Relaxed structures: InAl5As6

One point defect at a time was put into InAl5As6: As vacancy (site 2 of 6); As vacancy (site 6 of 6); Li interstitial. The perfect cell has 24 atoms. Its lattice was held, and the atoms relaxed.

A neutral As vacancy (site 2 of 6) in InAl5As6 (P1), 24-atom cell, relaxed in r2SCAN (VASP):
23
Lattice="0.0021 4.0518 6.6686 -0.0021 4.0518 -6.6686 -10.5315 -2.0259 -0.0034" pbc="T T T"
Al -5.77 2.004 -3.365
Al -2.309 4.078 -3.367
As -8.15 1.9 -2.641
As -1.112 2.054 -2.569
As -4.646 4.034 -2.511
As -1.212 6.107 -2.475
Al -9.3 4.019 -2.387
Al -0.982 2.22 -0.075
Al -4.586 0.05 -0.009
Al -4.732 3.982 -0.025
Al -1.274 6.158 0.013
In -8.646 1.399 0.053
In -8.259 6.443 0.066
As -9.424 4.02 0.58
As -2.211 0.186 0.817
As -5.945 1.952 0.785
As -2.362 4.087 0.823
As -5.667 6.089 0.838
Al -9.378 4.036 3.075
Al -5.796 1.987 3.259
Al -2.323 4.085 3.31
As -8.156 2.074 3.98
As -4.642 4.019 4.158

A neutral As vacancy (site 2 of 6) in InAl5As6 (P1), 24-atom cell, relaxed in PBEsol (GPAW):
23
Lattice="0.002 4.0547 6.6645 -0.0021 4.0546 -6.6644 -10.535 -2.0273 -0.0033" pbc="T T T"
Al -5.767 2.005 -3.367
Al -2.303 4.074 -3.364
As -8.147 1.895 -2.635
As -1.096 2.052 -2.566
As -4.643 4.035 -2.51
As -1.214 6.108 -2.473
Al -9.299 4.024 -2.311
Al -0.919 2.214 -0.065
Al -4.591 0.053 -0.007
In -8.644 1.409 0.041
Al -4.744 3.979 -0.022
Al -1.298 6.159 0.014
In -8.298 6.47 0.06
As -9.425 4.024 0.54
As -2.21 0.198 0.815
As -5.979 1.95 0.78
As -2.362 4.07 0.817
As -5.702 6.097 0.825
Al -9.376 4.039 3.053
Al -5.794 1.988 3.259
Al -2.315 4.087 3.306
As -8.154 2.088 3.988
As -4.638 4.021 4.153

A neutral As vacancy (site 6 of 6) in InAl5As6 (P1), 24-atom cell, spin-polarized, relaxed in r2SCAN (VASP):
23
Lattice="0.0021 4.0518 6.6686 -0.0021 4.0518 -6.6686 -10.5315 -2.0259 -0.0034" pbc="T T T"
Al -5.774 2.009 -3.367
Al -9.371 4.021 -3.408
As -8.155 2.011 -2.657
Al -2.338 4.04 -2.641
As -1.168 1.928 -2.529
As -1.167 6.151 -2.518
As -4.747 4.064 -2.437
Al -4.063 0.078 0.002
Al -1.541 1.755 -0.024
In -8.253 1.973 -0.008
In -8.118 6.126 -0.029
Al -1.427 6.277 0.002
Al -4.717 4.076 0.069
As -2.349 4.037 0.697
As -9.704 -0.076 0.831
As -5.666 1.941 0.829
As -9.584 4.104 0.818
As -5.584 6.235 0.844
Al -2.395 4.041 3.171
Al -5.782 2.061 3.286
Al -9.36 4.057 3.256
As -8.159 2.018 3.978
As -4.617 4.056 4.197

A neutral As vacancy (site 6 of 6) in InAl5As6 (P1), 24-atom cell, spin-polarized, relaxed in PBEsol (GPAW):
23
Lattice="0.002 4.0547 6.6645 -0.0021 4.0546 -6.6644 -10.535 -2.0273 -0.0033" pbc="T T T"
Al -5.769 2.009 -3.363
Al -9.364 4.029 -3.401
As -8.152 2.015 -2.644
As -1.158 1.907 -2.529
As -1.161 6.182 -2.533
Al -2.327 4.046 -2.375
As -4.759 4.064 -2.427
Al -4.034 0.048 -0.009
Al -1.549 1.687 -0.03
In -8.274 1.978 -0.005
In -8.122 6.137 -0.034
Al -1.463 6.38 -0.021
Al -4.757 4.064 0.068
As -2.343 4.049 0.6
As -9.713 -0.076 0.826
As -5.674 1.903 0.808
As -9.603 4.122 0.802
As -5.593 6.244 0.838
Al -2.39 4.048 3.114
Al -5.77 2.054 3.271
Al -9.357 4.065 3.25
As -8.147 2.027 3.975
As -4.603 4.053 4.177

A neutral Li interstitial in InAl5As6 (P1), 24-atom cell, relaxed in r2SCAN (VASP):
25
Lattice="0.0021 4.0518 6.6686 -0.0021 4.0518 -6.6686 -10.5315 -2.0259 -0.0034" pbc="T T T"
As -2.304 4.063 -5.786
Al -5.769 1.981 -3.29
Al -2.353 4.041 -3.311
Al -9.494 4.053 -3.328
As -8.177 2.047 -2.709
As -1.179 2.029 -2.476
As -4.691 4.047 -2.472
As -1.242 6.077 -2.456
In -8.192 2.078 -0.086
In -8.198 6.027 -0.084
Al -4.572 0.003 0.035
Al -1.231 2.031 -0.007
Al -4.621 4.049 0.01
Al -1.253 6.077 0.013
As -9.492 0.005 0.879
As -5.701 2.021 0.895
As -9.533 4.049 0.893
As -2.336 4.046 0.864
As -5.698 6.082 0.893
Li -7.092 -0.008 1.871
Al -9.397 4.051 3.315
Al -2.325 4.064 3.341
Al -5.76 2.066 3.378
As -8.17 2.005 3.963
As -4.637 4.053 4.235

A neutral Li interstitial in InAl5As6 (P1), 24-atom cell, relaxed in PBEsol (GPAW):
25
Lattice="0.002 4.0547 6.6645 -0.0021 4.0546 -6.6644 -10.535 -2.0273 -0.0033" pbc="T T T"
As -2.299 4.066 -5.781
Al -5.774 1.972 -3.288
Al -2.359 4.039 -3.308
Al -9.507 4.054 -3.324
As -8.181 2.05 -2.702
As -1.179 2.03 -2.482
As -4.702 4.048 -2.486
As -1.255 6.08 -2.456
In -8.189 2.075 -0.088
In -8.197 6.035 -0.081
Al -4.578 0.004 0.045
Al -1.233 2.032 -0.015
Al -4.623 4.053 -0.005
Al -1.248 6.083 0.011
As -9.484 0.006 0.866
As -5.713 2.029 0.887
As -9.521 4.049 0.886
As -2.335 4.05 0.858
As -5.712 6.083 0.884
Li -7.088 0.002 1.921
Al -9.395 4.051 3.321
Al -2.325 4.068 3.334
Al -5.761 2.077 3.377
As -8.174 2.001 3.969
As -4.631 4.056 4.24
